Relaxed structures: ZrTaC2

In ZrTaC2, every C atom was replaced by B, Si or Ge. Each began in the structure of ZrTaC2, and the atoms and the lattice relaxed within its symmetry.

ZrTaB2 (P4/mmm), relaxed in PBEsol (our DFT code):
{"group": "P4/mmm", "cell": {"a": 3.318, "c": 4.692}, "sites": [["B", "1b", 0, 0, 0.5], ["B", "1c", 0.5, 0.5, 0], ["Ta", "1a", 0, 0, 0], ["Zr", "1d", 0.5, 0.5, 0.5]]}

ZrTaB2 (P4/mmm), relaxed in PW91 (GPAW):
{"group": "P4/mmm", "cell": {"a": 3.345, "c": 4.73}, "sites": [["B", "1b", 0, 0, 0.5], ["B", "1c", 0.5, 0.5, 0], ["Ta", "1a", 0, 0, 0], ["Zr", "1d", 0.5, 0.5, 0.5]]}

ZrTaB2 (P4/mmm), relaxed in PBE (CP2K):
{"group": "P4/mmm", "cell": {"a": 3.343, "c": 4.726}, "sites": [["B", "1b", 0, 0, 0.5], ["B", "1c", 0.5, 0.5, 0], ["Ta", "1a", 0, 0, 0], ["Zr", "1d", 0.5, 0.5, 0.5]]}

ZrTaSi2 (P4/mmm), relaxed in PBEsol (our DFT code):
{"group": "P4/mmm", "cell": {"a": 3.688, "c": 5.194}, "sites": [["Si", "1b", 0, 0, 0.5], ["Si", "1c", 0.5, 0.5, 0], ["Ta", "1a", 0, 0, 0], ["Zr", "1d", 0.5, 0.5, 0.5]]}

ZrTaSi2 (P4/mmm), relaxed in PW91 (GPAW):
{"group": "P4/mmm", "cell": {"a": 3.727, "c": 5.248}, "sites": [["Si", "1b", 0, 0, 0.5], ["Si", "1c", 0.5, 0.5, 0], ["Ta", "1a", 0, 0, 0], ["Zr", "1d", 0.5, 0.5, 0.5]]}

ZrTaSi2 (P4/mmm), relaxed in PBE (CP2K):
{"group": "P4/mmm", "cell": {"a": 3.725, "c": 5.245}, "sites": [["Si", "1b", 0, 0, 0.5], ["Si", "1c", 0.5, 0.5, 0], ["Ta", "1a", 0, 0, 0], ["Zr", "1d", 0.5, 0.5, 0.5]]}

ZrTaGe2 (P4/mmm), relaxed in PBEsol (our DFT code):
{"group": "P4/mmm", "cell": {"a": 3.748, "c": 5.28}, "sites": [["Ge", "1b", 0, 0, 0.5], ["Ge", "1c", 0.5, 0.5, 0], ["Ta", "1a", 0, 0, 0], ["Zr", "1d", 0.5, 0.5, 0.5]]}

ZrTaGe2 (P4/mmm), relaxed in PW91 (GPAW):
{"group": "P4/mmm", "cell": {"a": 3.792, "c": 5.341}, "sites": [["Ge", "1b", 0, 0, 0.5], ["Ge", "1c", 0.5, 0.5, 0], ["Ta", "1a", 0, 0, 0], ["Zr", "1d", 0.5, 0.5, 0.5]]}

ZrTaGe2 (P4/mmm), relaxed in PBE (CP2K):
{"group": "P4/mmm", "cell": {"a": 3.799, "c": 5.35}, "sites": [["Ge", "1b", 0, 0, 0.5], ["Ge", "1c", 0.5, 0.5, 0], ["Ta", "1a", 0, 0, 0], ["Zr", "1d", 0.5, 0.5, 0.5]]}

ZrTaB2 (P4/mmm), held on the lattice of ZrTaC2, relaxed in PBEsol (our DFT code):
{"group": "P4/mmm", "cell": {"a": 3.216, "c": 4.534}, "sites": [["B", "1b", 0, 0, 0.5], ["B", "1c", 0.5, 0.5, 0], ["Ta", "1a", 0, 0, 0], ["Zr", "1d", 0.5, 0.5, 0.5]]}

ZrTaB2 (P4/mmm), held on the lattice of ZrTaC2, relaxed in PW91 (GPAW):
{"group": "P4/mmm", "cell": {"a": 3.241, "c": 4.568}, "sites": [["B", "1b", 0, 0, 0.5], ["B", "1c", 0.5, 0.5, 0], ["Ta", "1a", 0, 0, 0], ["Zr", "1d", 0.5, 0.5, 0.5]]}

ZrTaB2 (P4/mmm), held on the lattice of ZrTaC2, relaxed in PBE (CP2K):
{"group": "P4/mmm", "cell": {"a": 3.234, "c": 4.559}, "sites": [["B", "1b", 0, 0, 0.5], ["B", "1c", 0.5, 0.5, 0], ["Ta", "1a", 0, 0, 0], ["Zr", "1d", 0.5, 0.5, 0.5]]}
